Relaxed structures: NbWCN

In NbWCN, every Nb atom was replaced by Ti, V or Ru. Each began in the structure of NbWCN, and the atoms and the lattice relaxed within its symmetry.

NbWCN (Amm2), relaxed in r2SCAN (our DFT code):
{"group": "Amm2", "cell": {"a": 2.934, "b": 5.716, "c": 10.182}, "sites": [["C", "4d", 0, 0.2461, 0.8321], ["N", "4e", 0.5, 0.2378, 0.0844], ["Nb", "2a", 0, 0, 0.6682], ["Nb", "2b", 0.5, 0, 0.4167], ["W", "2a", 0, 0, 0.1665], ["W", "2b", 0.5, 0, 0.9156]]}

NbWCN (Amm2), relaxed in PBEsol (our DFT code):
{"group": "Amm2", "cell": {"a": 2.918, "b": 5.687, "c": 10.123}, "sites": [["C", "4d", 0, 0.2465, 0.8321], ["N", "4e", 0.5, 0.239, 0.0844], ["Nb", "2a", 0, 0, 0.6677], ["Nb", "2b", 0.5, 0, 0.4169], ["W", "2a", 0, 0, 0.1666], ["W", "2b", 0.5, 0, 0.9158]]}

NbWCN (Amm2), relaxed in AM05 (VASP):
{"group": "Amm2", "cell": {"a": 2.917, "b": 5.696, "c": 10.124}, "sites": [["C", "4d", 0, 0.246, 0.8322], ["N", "4e", 0.5, 0.2366, 0.0844], ["Nb", "2a", 0, 0, 0.6677], ["Nb", "2b", 0.5, 0, 0.4167], ["W", "2a", 0, 0, 0.1665], ["W", "2b", 0.5, 0, 0.9159]]}

NbWCN (Amm2), relaxed in r2SCAN+SOC (our DFT code):
{"group": "Amm2", "cell": {"a": 2.933, "b": 5.716, "c": 10.18}, "sites": [["C", "4d", 0, 0.246, 0.8322], ["N", "4e", 0.5, 0.2379, 0.0843], ["Nb", "2a", 0, 0, 0.6681], ["Nb", "2b", 0.5, 0, 0.4167], ["W", "2a", 0, 0, 0.1665], ["W", "2b", 0.5, 0, 0.9156]]}

NbWCN (Amm2), relaxed in HISS (our DFT code):
{"group": "Amm2", "cell": {"a": 2.909, "b": 5.672, "c": 10.091}, "sites": [["C", "4d", 0, 0.2461, 0.8323], ["N", "4e", 0.5, 0.2378, 0.0843], ["Nb", "2a", 0, 0, 0.6683], ["Nb", "2b", 0.5, 0, 0.4167], ["W", "2a", 0, 0, 0.1663], ["W", "2b", 0.5, 0, 0.9156]]}

NbWCN (Amm2), relaxed in HSE06 (our DFT code):
{"group": "Amm2", "cell": {"a": 2.917, "b": 5.688, "c": 10.128}, "sites": [["C", "4d", 0, 0.2462, 0.8322], ["N", "4e", 0.5, 0.2382, 0.0843], ["Nb", "2a", 0, 0, 0.6681], ["Nb", "2b", 0.5, 0, 0.4169], ["W", "2a", 0, 0, 0.1663], ["W", "2b", 0.5, 0, 0.9157]]}

TiWCN (Amm2), spin-polarized, relaxed in PBEsol (our DFT code):
{"group": "Amm2", "cell": {"a": 2.888, "b": 5.537, "c": 9.998}, "sites": [["C", "4d", 0, 0.2477, 0.8324], ["N", "4e", 0.5, 0.2439, 0.0846], ["Ti", "2a", 0, 0, 0.6696], ["Ti", "2b", 0.5, 0, 0.4148], ["W", "2a", 0, 0, 0.1662], ["W", "2b", 0.5, 0, 0.9154]]}

TiWCN (Amm2), spin-polarized, relaxed in HSE06 (our DFT code):
{"group": "Amm2", "cell": {"a": 2.885, "b": 5.55, "c": 10.033}, "sites": [["C", "4d", 0, 0.2437, 0.832], ["N", "4e", 0.5, 0.24, 0.0848], ["Ti", "2a", 0, 0, 0.6669], ["Ti", "2b", 0.5, 0, 0.415], ["W", "2a", 0, 0, 0.1676], ["W", "2b", 0.5, 0, 0.9169]]}

VWCN (Amm2), relaxed in PBEsol (our DFT code):
{"group": "Amm2", "cell": {"a": 2.827, "b": 5.464, "c": 9.754}, "sites": [["C", "4d", 0, 0.2483, 0.3325], ["N", "4e", 0.5, 0.246, 0.5841], ["V", "2a", 0, 0, 0.6657], ["V", "2b", 0.5, 0, 0.4179], ["W", "2a", 0, 0, 0.168], ["W", "2b", 0.5, 0, 0.915]]}

VWCN (Amm2), relaxed in AM05 (VASP):
{"group": "Amm2", "cell": {"a": 2.822, "b": 5.462, "c": 9.742}, "sites": [["C", "4d", 0, 0.2482, 0.3325], ["N", "4e", 0.5, 0.246, 0.5842], ["V", "2a", 0, 0, 0.6659], ["V", "2b", 0.5, 0, 0.4177], ["W", "2a", 0, 0, 0.1677], ["W", "2b", 0.5, 0, 0.9153]]}

VWCN (Amm2), relaxed in r2SCAN+SOC (our DFT code):
{"group": "Amm2", "cell": {"a": 2.841, "b": 5.485, "c": 9.803}, "sites": [["C", "4d", 0, 0.2488, 0.3325], ["N", "4e", 0.5, 0.2474, 0.5841], ["V", "2a", 0, 0, 0.6659], ["V", "2b", 0.5, 0, 0.4177], ["W", "2a", 0, 0, 0.1683], ["W", "2b", 0.5, 0, 0.9149]]}

VWCN (Amm2), relaxed in HISS (our DFT code):
{"group": "Amm2", "cell": {"a": 2.817, "b": 5.434, "c": 9.685}, "sites": [["C", "4d", 0, 0.2483, 0.3329], ["N", "4e", 0.5, 0.2484, 0.584], ["V", "2a", 0, 0, 0.6653], ["V", "2b", 0.5, 0, 0.418], ["W", "2a", 0, 0, 0.1686], ["W", "2b", 0.5, 0, 0.9144]]}

VWCN (Amm2), relaxed in HSE06 (our DFT code):
{"group": "Amm2", "cell": {"a": 2.827, "b": 5.457, "c": 9.732}, "sites": [["C", "4d", 0, 0.2483, 0.3328], ["N", "4e", 0.5, 0.2474, 0.584], ["V", "2a", 0, 0, 0.6654], ["V", "2b", 0.5, 0, 0.418], ["W", "2a", 0, 0, 0.1683], ["W", "2b", 0.5, 0, 0.9147]]}

RuWCN (Amm2), unstable to distortion according to a learned potential, relaxed in PBEsol (our DFT code):
{"group": "Amm2", "cell": {"a": 2.874, "b": 5.605, "c": 10.028}, "sites": [["C", "4d", 0, 0.2492, 0.3323], ["N", "4e", 0.5, 0.2208, 0.0811], ["Ru", "2a", 0, 0, 0.6842], ["Ru", "2b", 0.5, 0, 0.409], ["W", "2a", 0, 0, 0.1646], ["W", "2b", 0.5, 0, 0.9154]]}

RuWCN (Amm2), unstable to distortion according to a learned potential, relaxed in HSE06 (our DFT code):
{"group": "Amm2", "cell": {"a": 2.852, "b": 5.592, "c": 10.39}, "sites": [["C", "4d", 0, 0.2416, 0.8335], ["N", "4e", 0.5, 0.2175, 0.0858], ["Ru", "2a", 0, 0, 0.6913], ["Ru", "2b", 0.5, 0, 0.3861], ["W", "2a", 0, 0, 0.1641], ["W", "2b", 0.5, 0, 0.92]]}

VWCN (Amm2), held on the lattice of NbWCN, relaxed in r2SCAN (our DFT code):
{"group": "Amm2", "cell": {"a": 2.934, "b": 5.717, "c": 10.182}, "sites": [["C", "4d", 0, 0.2491, 0.8319], ["N", "4e", 0.5, 0.2451, 0.0845], ["V", "2a", 0, 0, 0.6676], ["V", "2b", 0.5, 0, 0.4164], ["W", "2a", 0, 0, 0.1685], ["W", "2b", 0.5, 0, 0.9147]]}

VWCN (Amm2), held on the lattice of NbWCN, relaxed in PBEsol (our DFT code):
{"group": "Amm2", "cell": {"a": 2.918, "b": 5.687, "c": 10.123}, "sites": [["C", "4d", 0, 0.2498, 0.832], ["N", "4e", 0.5, 0.2474, 0.0844], ["V", "2a", 0, 0, 0.667], ["V", "2b", 0.5, 0, 0.4169], ["W", "2a", 0, 0, 0.1684], ["W", "2b", 0.5, 0, 0.915]]}

VWCN (Amm2), held on the lattice of NbWCN, relaxed in HSE06 (our DFT code):
{"group": "Amm2", "cell": {"a": 2.917, "b": 5.688, "c": 10.128}, "sites": [["C", "4d", 0, 0.2495, 0.8321], ["N", "4e", 0.5, 0.2449, 0.0844], ["V", "2a", 0, 0, 0.6671], ["V", "2b", 0.5, 0, 0.4166], ["W", "2a", 0, 0, 0.1686], ["W", "2b", 0.5, 0, 0.9147]]}
